Monoclinic Cu4Al4S4Te3Se from first principles

Cu4Al4S4Te3Se was derived from CuAlSTe (I212121) by rearranging the Al and Cu atoms into a pattern of space group Ama2, then replacing 25% of the Te by Se in an ordered pattern.

How was it computed?
HSE06: hybrid DFT (VASP), gave the structure
r2SCAN: meta-GGA DFT (VASP), relaxed for itself

Computing times, on virtual CPUs of a shared Intel Xeon server
Method | k-points | One run
HSE06 (VASP) | 2×2×2 | 4.5 min on 12 CPUs
r2SCAN (VASP) | 4×4×4 | 4.1 min on 12 CPUs
One run is the wall time to compute the 16-atom cell from scratch, at fixed geometry with those k-points, plus any analysis of its bands, orbitals and charges, which differs between methods. Semilocal runs correct the energies, forces and stresses of HSE06 (VASP) for a coarse k-mesh, and a single run's time leaves them out.

Spin-orbit coupling is left out of the properties listed below, though the crystal holds Te. The formation energy's elemental references include the S8 molecule. The HSE06 k-mesh is coarse, which can put its gap about 0.1 eV off.

Where are the atoms?
data_Cu4Al4S4Te3Se
_symmetry_space_group_name_H-M 'Pm'
_symmetry_Int_Tables_number 6
_cell_length_a 6.833
_cell_length_b 8.02
_cell_length_c 6.867
_cell_angle_alpha 90
_cell_angle_beta 108.35
_cell_angle_gamma 90
loop_
_atom_site_label
_atom_site_fract_x
_atom_site_fract_y
_atom_site_fract_z
Al1 0.9653 0 0.2126
Al2 0.5342 0.5 0.7675
Al3 0.9742 0.2489 0.7765
Cu1 0.4836 0.2368 0.2671
S1 0.1119 0.2352 0.1219
S2 0.6272 0.2569 0.6378
Cu2 0.542 0 0.7697
Cu3 0.999 0.5 0.2075
Se1 0.6119 0 0.134
Te1 0.123 0.5 0.6165
Te2 0.1313 0 0.6233
Te3 0.6136 0.5 0.1479

What does the calculation predict?
Property | HSE06 | r2SCAN
Band gap (eV) | 1.09 | 0.44
Formation energy (eV/atom) | −0.685 | −0.649
Volume per atom (Å³) | 22.32 | 21.97

In HSE06 the gap is direct in this ordered cell; the valence edge is mainly Cu d, Te p and Se p. PBEsol in the program VASP disagrees on the band gap, giving 0.06 eV.

What is known of its stability?
At 0 K, the machine-learned potential PET-MAD-S 1.6 finds no imaginary vibration in a supercell of 64 atoms. Its HSE06 energy of mixing from CuAlSTe and CuAlSSe in the Ama2 structure is −3 meV/atom.